Relaxed structures: CuBSe2

In CuBSe2, every Cu atom was replaced by Li or Au. Each began in the structure of CuBSe2, and the atoms and the lattice relaxed within its symmetry.

CuBSe2 (I-42d), relaxed in WC (SIESTA):
{"group": "I-42d", "cell": {"a": 5.308, "c": 9.615}, "sites": [["B", "4b", 0, 0, 0.5], ["Cu", "4a", 0, 0, 0], ["Se", "8d", 0.2038, 0.75, 0.625]]}

LiBSe2 (I-42d), relaxed in SOGGA11 (VASP):
{"group": "I-42d", "cell": {"a": 5.507, "c": 8.765}, "sites": [["B", "4b", 0, 0, 0.5], ["Li", "4a", 0, 0, 0], ["Se", "8d", 0.1952, 0.75, 0.625]]}

AuBSe2 (I-42d), unstable to distortion according to a learned potential, relaxed in r2SCAN (our DFT code):
{"group": "I-42d", "cell": {"a": 5.641, "c": 9.548}, "sites": [["Au", "4a", 0, 0, 0], ["B", "4b", 0, 0, 0.5], ["Se", "8d", 0.1757, 0.75, 0.625]]}

AuBSe2 (I-42d), unstable to distortion according to a learned potential, relaxed in PBEsol (our DFT code):
{"group": "I-42d", "cell": {"a": 5.57, "c": 9.566}, "sites": [["Au", "4a", 0, 0, 0], ["B", "4b", 0, 0, 0.5], ["Se", "8d", 0.1782, 0.75, 0.625]]}

AuBSe2 (I-42d), unstable to distortion according to a learned potential, relaxed in SOGGA11 (VASP):
{"group": "I-42d", "cell": {"a": 5.625, "c": 9.338}, "sites": [["Au", "4a", 0, 0, 0], ["B", "4b", 0, 0, 0.5], ["Se", "8d", 0.1742, 0.75, 0.625]]}

AuBSe2 (I-42d), unstable to distortion according to a learned potential, relaxed in WC (SIESTA):
{"group": "I-42d", "cell": {"a": 5.692, "c": 9.347}, "sites": [["Au", "4a", 0, 0, 0], ["B", "4b", 0, 0, 0.5], ["Se", "8d", 0.1754, 0.75, 0.625]]}
